Relaxed structures: Cd4SeTe3

Superlattices of Cd4SeTe3 and Hg4SeTe3 were built with (0001) interfaces. Each has n planes of Cd and then n of Hg, and n was varied. Each stands free: its atoms and lattice relaxed, so the two kinds of layer share one in-plane lattice. The two pure crystals are given unstrained, in the same structure.

Cd4SeTe3 (P3m1), relaxed in PBEsol (GPAW):
{"group": "P3m1", "cell": {"a": 4.503, "c": 14.74}, "sites": [["Cd", "1a", 0, 0, 0.2608], ["Cd", "1a", 0, 0, 0.7468], ["Cd", "1c", "2/3", "1/3", 0.0039], ["Cd", "1c", "2/3", "1/3", 0.489], ["Se", "1a", 0, 0, 0.4395], ["Te", "1a", 0, 0, 0.9367], ["Te", "1c", "2/3", "1/3", 0.1936], ["Te", "1c", "2/3", "1/3", 0.6797]]}

Cd2Hg2SeTe3 (P3m1), 2 + 2 superlattice, relaxed in r2SCAN (VASP):
{"group": "P3m1", "cell": {"a": 4.571, "c": 14.961}, "sites": [["Cd", "1a", 0, 0, 0.7461], ["Cd", "1c", "2/3", "1/3", 0.4889], ["Hg", "1a", 0, 0, 0.2603], ["Hg", "1c", "2/3", "1/3", 0.0038], ["Se", "1a", 0, 0, 0.4408], ["Te", "1a", 0, 0, 0.9364], ["Te", "1c", "2/3", "1/3", 0.1939], ["Te", "1c", "2/3", "1/3", 0.6798]]}

Cd2Hg2SeTe3 (P3m1), 2 + 2 superlattice, relaxed in PBEsol (GPAW):
{"group": "P3m1", "cell": {"a": 4.52, "c": 14.804}, "sites": [["Cd", "1a", 0, 0, 0.7459], ["Cd", "1c", "2/3", "1/3", 0.4897], ["Hg", "1a", 0, 0, 0.2608], ["Hg", "1c", "2/3", "1/3", 0.0034], ["Se", "1a", 0, 0, 0.4414], ["Te", "1a", 0, 0, 0.9355], ["Te", "1c", "2/3", "1/3", 0.1933], ["Te", "1c", "2/3", "1/3", 0.6801]]}

Cd2Hg2SeTe3 (P3m1), 4 + 4 superlattice, relaxed in r2SCAN (VASP):
{"group": "P3m1", "cell": {"a": 4.572, "c": 29.95}, "sites": [["Cd", "1a", 0, 0, 0.6308], ["Cd", "1a", 0, 0, 0.8725], ["Cd", "1c", "2/3", "1/3", 0.5026], ["Cd", "1c", "2/3", "1/3", 0.7441], ["Hg", "1a", 0, 0, 0.1297], ["Hg", "1a", 0, 0, 0.3743], ["Hg", "1c", "2/3", "1/3", 0.0014], ["Hg", "1c", "2/3", "1/3", 0.2452], ["Se", "1a", 0, 0, 0.2193], ["Se", "1a", 0, 0, 0.7198], ["Te", "1a", 0, 0, 0.4694], ["Te", "1a", 0, 0, 0.9675], ["Te", "1c", "2/3", "1/3", 0.0961], ["Te", "1c", "2/3", "1/3", 0.3406], ["Te", "1c", "2/3", "1/3", 0.5975], ["Te", "1c", "2/3", "1/3", 0.8393]]}

Cd2Hg2SeTe3 (P3m1), 4 + 4 superlattice, relaxed in PBEsol (GPAW):
{"group": "P3m1", "cell": {"a": 4.522, "c": 29.608}, "sites": [["Cd", "1a", 0, 0, 0.6308], ["Cd", "1a", 0, 0, 0.8719], ["Cd", "1c", "2/3", "1/3", 0.5031], ["Cd", "1c", "2/3", "1/3", 0.7439], ["Hg", "1a", 0, 0, 0.1294], ["Hg", "1a", 0, 0, 0.3751], ["Hg", "1c", "2/3", "1/3", 0.0008], ["Hg", "1c", "2/3", "1/3", 0.2455], ["Se", "1a", 0, 0, 0.2194], ["Se", "1a", 0, 0, 0.7198], ["Te", "1a", 0, 0, 0.4702], ["Te", "1a", 0, 0, 0.9667], ["Te", "1c", "2/3", "1/3", 0.0956], ["Te", "1c", "2/3", "1/3", 0.341], ["Te", "1c", "2/3", "1/3", 0.5978], ["Te", "1c", "2/3", "1/3", 0.8391]]}

Hg4SeTe3 (P3m1), relaxed in r2SCAN (VASP):
{"group": "P3m1", "cell": {"a": 4.582, "c": 15.017}, "sites": [["Hg", "1a", 0, 0, 0.2596], ["Hg", "1a", 0, 0, 0.7473], ["Hg", "1c", "2/3", "1/3", 0.0041], ["Hg", "1c", "2/3", "1/3", 0.4899], ["Se", "1a", 0, 0, 0.4387], ["Te", "1a", 0, 0, 0.9368], ["Te", "1c", "2/3", "1/3", 0.1933], ["Te", "1c", "2/3", "1/3", 0.6803]]}
